Relaxed structures: CaGe2O5

In CaGe2O5, a fraction x of the Ge atoms was replaced by Si. Every composition used one cell of 16 atoms with 4 of these sites, and the atoms and the lattice relaxed.

Ca2SiGe3O10 (P-1), relaxed in PBEsol (our DFT code):
{"group": "P-1", "cell": {"a": 5.374, "b": 5.455, "c": 6.784, "alpha": 105.37, "beta": 101.55, "gamma": 106.72}, "sites": [["Ca", "2i", 0.3435, 0.6892, 0.2284], ["Ge", "1a", 0, 0, 0], ["Ge", "2i", 0.3023, 0.6721, 0.7342], ["O", "2i", 0.0556, 0.9264, 0.2509], ["O", "2i", 0.0726, 0.6777, 0.8857], ["O", "2i", 0.2531, 0.3413, 0.5735], ["O", "2i", 0.2852, 0.8841, 0.5806], ["O", "2i", 0.3835, 0.2361, 0.0693], ["Si", "1b", 0, 0, 0.5]]}

Ca2SiGe3O10 (P-1), relaxed in r2SCAN+rVV10 (our DFT code):
{"group": "P-1", "cell": {"a": 5.35, "b": 5.44, "c": 6.748, "alpha": 105.38, "beta": 101.18, "gamma": 106.91}, "sites": [["Ca", "2i", 0.3446, 0.6895, 0.2263], ["Ge", "1a", 0, 0, 0], ["Ge", "2i", 0.3023, 0.6714, 0.7324], ["O", "2i", 0.0526, 0.9258, 0.2498], ["O", "2i", 0.0718, 0.6786, 0.8834], ["O", "2i", 0.2529, 0.3417, 0.5722], ["O", "2i", 0.2844, 0.8829, 0.5798], ["O", "2i", 0.3851, 0.234, 0.0705], ["Si", "1b", 0, 0, 0.5]]}

CaSiGeO5 (C2/c), relaxed in PBEsol (our DFT code):
{"group": "C2/c", "cell": {"a": 6.487, "b": 8.616, "c": 6.776, "beta": 113.57}, "sites": [["Ca", "4e", 0, 0.3331, 0.75], ["Ge", "4a", 0, 0, 0], ["O", "4e", 0, 0.0736, 0.75], ["O", "8f", 0.1033, 0.2065, 0.1123], ["O", "8f", 0.188, 0.4339, 0.4163], ["Si", "4e", 0, 0.3157, 0.25]]}

CaSiGeO5 (C2/c), relaxed in r2SCAN+rVV10 (our DFT code):
{"group": "C2/c", "cell": {"a": 6.45, "b": 8.593, "c": 6.74, "beta": 113.35}, "sites": [["Ca", "4e", 0, 0.3332, 0.75], ["Ge", "4a", 0, 0, 0], ["O", "4e", 0, 0.0721, 0.75], ["O", "8f", 0.1029, 0.206, 0.1125], ["O", "8f", 0.1883, 0.4326, 0.4169], ["Si", "4e", 0, 0.3155, 0.25]]}

Ca2Si3GeO10 (P-1), relaxed in PBEsol (our DFT code):
{"group": "P-1", "cell": {"a": 5.301, "b": 5.353, "c": 6.678, "alpha": 103.7, "beta": 104.13, "gamma": 105.84}, "sites": [["Ca", "2i", 0.3233, 0.6626, 0.253], ["Ge", "1b", 0, 0, 0.5], ["O", "2i", 0.0708, 0.9371, 0.244], ["O", "2i", 0.1089, 0.7082, 0.896], ["O", "2i", 0.2452, 0.3834, 0.589], ["O", "2i", 0.3158, 0.9012, 0.6114], ["O", "2i", 0.3619, 0.2375, 0.0813], ["Si", "1a", 0, 0, 0], ["Si", "2i", 0.3235, 0.6929, 0.7561]]}

Ca2Si3GeO10 (P-1), relaxed in r2SCAN+rVV10 (our DFT code):
{"group": "P-1", "cell": {"a": 5.291, "b": 5.328, "c": 6.642, "alpha": 103.23, "beta": 104.23, "gamma": 106.04}, "sites": [["Ca", "2i", 0.3224, 0.6608, 0.2565], ["Ge", "1b", 0, 0, 0.5], ["O", "2i", 0.071, 0.9396, 0.2452], ["O", "2i", 0.1109, 0.7092, 0.8978], ["O", "2i", 0.2419, 0.3861, 0.5879], ["O", "2i", 0.3157, 0.904, 0.6142], ["O", "2i", 0.3621, 0.2383, 0.0807], ["Si", "1a", 0, 0, 0], ["Si", "2i", 0.3238, 0.6935, 0.7577]]}

CaSi2O5 (C2/c), relaxed in AM05 (VASP):
{"group": "C2/c", "cell": {"a": 6.38, "b": 8.401, "c": 6.595, "beta": 113.61}, "sites": [["Ca", "4e", 0, 0.3276, 0.75], ["O", "4e", 0, 0.06, 0.75], ["O", "8f", 0.0957, 0.2008, 0.103], ["O", "8f", 0.1984, 0.4348, 0.4122], ["Si", "4a", 0, 0, 0], ["Si", "4e", 0, 0.3147, 0.25]]}

CaSi2O5 (C2/c), relaxed in r2SCAN+rVV10 (our DFT code):
{"group": "C2/c", "cell": {"a": 6.326, "b": 8.38, "c": 6.539, "beta": 113.14}, "sites": [["Ca", "4e", 0, 0.3292, 0.75], ["O", "4e", 0, 0.0598, 0.75], ["O", "8f", 0.097, 0.2001, 0.104], ["O", "8f", 0.1973, 0.4329, 0.4148], ["Si", "4a", 0, 0, 0], ["Si", "4e", 0, 0.3141, 0.25]]}
